Crystal record: HgGaO2 (P63/mmc)

This crystal was modelled from CuGaO2 (P63/mmc) by replacing Cu by Hg.

The geometry is from PBEsol (Quantum ESPRESSO, 50 Ry cutoff) under symmetry constraints. Values from the machine-learned potential PET-MAD-S 1.6 follow a separate relaxation.

Computing times, on virtual CPUs of a shared Intel Xeon server
Method | k-points | One run
PBEsol (Quantum ESPRESSO) | 15×15×3 | 2.4 min on 2 CPUs
r2SCAN (VASP) | 15×15×3 | not given
PET-MAD-S 1.6 | n/a | under 1 s on 1 CPU
One run is the wall time to compute the 8-atom cell from scratch, at fixed geometry with those k-points, plus any analysis of its bands, orbitals and charges, which differs between methods.

A machine-learned potential finds that this structure, once disturbed, distorts and gains at least 17 meV per atom. The density of states is a broadened average over interpolated bands, and can be 20% or more from the value at the Fermi level itself.

Property | Method and value
Formation energy (eV/atom) | PBEsol gives −1.206
Volume per atom (Å³) | PBEsol gives 13.02, PET-MAD-S 1.6 gives 12.97
Bulk modulus (GPa) | PBEsol gives 130, PET-MAD-S 1.6 gives 132
Density of states at E_F (states/eV per atom) | PBEsol gives 0.45
Shear modulus (GPa) | PBEsol gives 41, PET-MAD-S 1.6 gives 38
Highest phonon at Γ (cm⁻¹) | PBEsol gives 574, PET-MAD-S 1.6 gives 593

It has no band gap in PBEsol.

At 0 K, PBEsol finds it unstable, with imaginary vibration at the zone centre (down to 135i cm⁻¹).

The crystal is hexagonal (P63/mmc). Its primitive cell in extended XYZ format, in Å:
8
Lattice="2.9988 0 0 -1.4994 2.5971 0 0 0 13.3718" pbc="T T T"
O 0 1.731 5.682
O 1.499 0.866 12.368
O 0 1.731 1.004
O 1.499 0.866 7.69
Hg 1.499 0.866 10.029
Hg 0 1.731 3.343
Ga 0 0 0
Ga 0 0 6.686